Relaxed structures: In2GaNAs2

Films of In2GaNAs2 with (100) faces were cut to different thicknesses. Each has the bulk's composition, and bare surfaces. Indices refer to the conventional cell of the ordered crystal (Imm2). The in-plane lattice was held at the bulk's, and all atoms relaxed.

The (100) surface of In2GaNAs2 (Imm2), 3.8 Å film, relaxed in PBEsol (VASP):
12
Lattice="5.5246 0 0 0 12.062 0 0 0 14.9223" pbc="T T F"
As 2.476 4.004 5.961
As 2.476 8.058 5.961
Ga 1.459 6.031 6.892
N 2.625 0 7.119
In 1.697 1.871 7.309
In 1.697 10.191 7.309
In 4.46 4.16 7.613
In 4.46 7.902 7.613
N 5.387 6.031 7.803
Ga 4.221 0 8.03
As 5.239 2.027 8.961
As 5.239 10.035 8.961

The (100) surface of In2GaNAs2 (Imm2), 5.8 Å film, relaxed in PBEsol (VASP):
18
Lattice="5.5246 0 0 0 12.062 0 0 0 16.8445" pbc="T T F"
As 2.689 4.237 6.083
As 2.689 7.825 6.083
N 2.765 0 6.736
In 1.789 1.852 6.719
In 1.789 10.211 6.719
Ga 1.269 6.031 6.964
Ga 3.735 0 8.422
As 5.277 1.942 8.422
In 4.054 4.286 8.422
N 5.49 6.031 8.422
In 4.054 7.776 8.422
As 5.277 10.12 8.422
Ga 1.269 6.031 9.881
N 2.765 0 10.109
In 1.789 1.852 10.125
In 1.789 10.211 10.125
As 2.689 4.237 10.762
As 2.689 7.825 10.762

The (100) surface of In2GaNAs2 (Imm2), 7.7 Å film, relaxed in PBEsol (VASP):
24
Lattice="5.5246 0 0 0 12.062 0 0 0 18.7668" pbc="T T F"
As 2.69 4.223 6.046
As 2.69 7.839 6.046
In 1.823 1.872 6.835
In 1.823 10.19 6.835
N 2.737 0 6.921
Ga 1.393 6.031 7.097
In 4.191 4.278 8.251
In 4.191 7.784 8.251
As 5.304 1.899 8.427
N 0.026 6.031 8.446
As 5.304 10.163 8.427
Ga 3.737 0 8.526
Ga 0.974 6.031 10.241
N 2.788 0 10.321
As 2.542 4.132 10.34
As 2.542 7.93 10.34
In 1.429 1.753 10.516
In 1.429 10.309 10.516
Ga 4.155 0 11.669
N 5.499 6.031 11.846
In 4.586 4.159 11.932
In 4.586 7.903 11.932
As 5.452 1.808 12.721
As 5.452 10.254 12.721
